BaSr2Cd6N6 (P-31m)

This crystal was derived from SrCa2N2 (P-3m1) by replacing Ca by Cd, then replacing 33.3% of the Sr by Ba in an ordered pattern.

We optimised the atoms and lattice with plane-wave r2SCAN in VASP, keeping the symmetry. We then ran the hybrid HSE06 (VASP) on the result. For comparison we relaxed it with PBEsol (VASP).

Computing times, on virtual CPUs of a shared Intel Xeon server
Method | k-points | One run
r2SCAN (VASP) | 5×5×4 | 5.2 min on 2 CPUs
PBEsol (VASP) | 5×5×4 | 3.3 min on 2 CPUs
HSE06 (VASP) | 3×3×2 | 6.3 min on 16 CPUs
One run is the wall time to compute the 15-atom cell from scratch, at fixed geometry with those k-points, plus any analysis of its bands, orbitals and charges, which differs between methods.

The crystal is trigonal (P-31m). Its primitive cell in POSCAR format:
BaSr2Cd6N6
1.0
5.7617 -3.3265 0
0 -6.6531 0
0 0 -6.7075
N Cd Ba Sr
6 6 1 2
Direct
0 0.6624 0.2508
0.3376 0 0.2508
0.6624 0.3376 0.2508
0.3376 0.6624 0.7492
0.6624 0 0.7492
0 0.3376 0.7492
0 0.6658 0.639
0.3342 0 0.639
0.6658 0.3342 0.639
0.3342 0.6658 0.361
0.6658 0 0.361
0 0.3342 0.361
0 0 0
0.3333 0.3333 0
0.6667 0.6667 0

Ba has 6 N at 2.81 Å; Sr has 6 N at 2.77 Å.

At 0 K, the machine-learned potential PET-MAD-S 1.6 finds no imaginary vibration at the zone centre. Its r2SCAN energy of mixing from SrCd2N2 and BaCd2N2 in the P-3m1 structure is +9 meV/atom.

Property | Method and value
Band gap (eV) | r2SCAN gives 0.00, HSE06 gives 0.53, PBEsol gives 0.00
Formation energy (eV/atom) | r2SCAN gives −0.108, PBEsol gives −0.057
Volume per atom (Å³) | r2SCAN gives 17.14, PBEsol gives 16.71

It has no band gap in r2SCAN. N12 in the program VASP disagrees on the formation energy, giving 0.205 eV/atom.